KNa3EuSn6 (P63/mmc)

The starting structure is that of Na4CaSn6 (P63/mmc), with Ca replaced by Eu, and the Na on one of its sites replaced by K.

VASP relaxed the atoms and the lattice in PBE+U, with PBE PAW potentials (Na_pv, K_sv, Sn_d, Eu), a 520 eV cutoff, Gaussian smearing of 0.1 eV, U = 6 eV on Eu f and 3×3×4 k-points along the computed cell's own vectors. The spins are collinear and spin–orbit coupling is left out, so no moment has an orbital part. An atom's moment is the part within a sphere round it, so the atoms' moments needn't add up to the cell's. In a test, a search of spin orders like the one below ended with antiparallel spins for three in four known antiferromagnets, and with parallel ones for seven in eight ferromagnets.

Computing times, on virtual CPUs of a shared Intel Xeon server
Method | k-points | Work | Runs | Total CPU time
PBE+U (VASP) | 3×3×4 | 1 cell of 22 atoms, relaxed | 4 | 16 h
A total includes any relaxation, mostly from another method's geometry, and further runs for band edges, spin states, other properties or references, whose cells and meshes can differ.

A machine-learned potential finds that the relaxed structure, once disturbed, distorts and gains about 6 meV per atom or more. The PBE+U formation energy is against the pure elements, each relaxed by the same method, and has no fitted corrections. In a test on known compounds, such values lay typically 0.05 eV per atom from measured enthalpies, and over 0.18 in one case of ten. It doesn't show whether the crystal is stable against other compounds.

The crystal is hexagonal, P63/mmc (No. 194), with a = 10.560 Å, c = 7.195 Å. These and the sites are of the conventional cell, and the computed one has 22 atoms.

Element | Site | Position | Spin moment in PBE+U (μB)
Na | 6h | 0.0893, 0.5447, 1/4 | 0.00
K | 2d | 2/3, 1/3, 1/4 | 0.00
Sn | 12k | 0.3285, 0.1642, 0.0334 | −0.01
Eu | 2b | 0, 0, 1/4 | 6.73

Net spin moment of the 22-atom cell: PBE+U gives 13.84 μB
Formation energy: PBE+U gives −0.295 eV/atom
Volume: PBE+U gives 31.59 Å³ per atom

In PBE+U the state given has parallel spins, and no gap or one of under 0.1 eV. Its spins started with sizes of 7 μB on Eu. The crystal was first relaxed from a start with parallel spins, and one other pattern of signs was then tried at that geometry. The first state is the one given. The other had antiparallel spins that cancel, and lay 3 meV per atom of Eu above it. So small a difference leaves the true order open. The relaxation kept the symmetry of the atoms and their starting spins. Any distortions of under 0.02 Å were then averaged out.